Relaxed structures: Fe3Si

In Fe3Si, the spins of the Fe atoms were started parallel, alternating in sign from one plane of Fe to the next, or absent. The atoms, the lattice and the sizes of the moments relaxed in each state.

Fe3Si (Fm-3m), spins ferromagnetic, relaxed in PBEsol (GPAW):
{"group": "Fm-3m", "cell": {"a": 5.557}, "sites": [["Fe", "4a", 0, 0, 0], ["Fe", "8c", 0.25, 0.25, 0.25], ["Si", "4b", 0, 0, 0.5]]}

Fe3Si (Fm-3m), spins ferromagnetic, relaxed in MS1 (VASP):
{"group": "Fm-3m", "cell": {"a": 5.533}, "sites": [["Fe", "4a", 0, 0, 0], ["Fe", "8c", 0.25, 0.25, 0.25], ["Si", "4b", 0, 0, 0.5]]}

Fe3Si (started in Fm-3m), spins alternating (110) planes, relaxed in PBEsol (GPAW):
{"group": "I4/mmm", "cell": {"a": 3.926, "c": 5.513}, "sites": [["Fe", "2a", 0, 0, 0], ["Fe", "4d", 0, 0.5, 0.25], ["Si", "2b", 0, 0, 0.5]]}

Fe3Si (Fm-3m), no spin, relaxed in PBEsol (GPAW):
{"group": "Fm-3m", "cell": {"a": 5.495}, "sites": [["Fe", "4a", 0, 0, 0], ["Fe", "8c", 0.25, 0.25, 0.25], ["Si", "4b", 0, 0, 0.5]]}

Fe3Si (Fm-3m), no spin, relaxed in MS1 (VASP):
{"group": "Fm-3m", "cell": {"a": 5.484}, "sites": [["Fe", "4a", 0, 0, 0], ["Fe", "8c", 0.25, 0.25, 0.25], ["Si", "4b", 0, 0, 0.5]]}
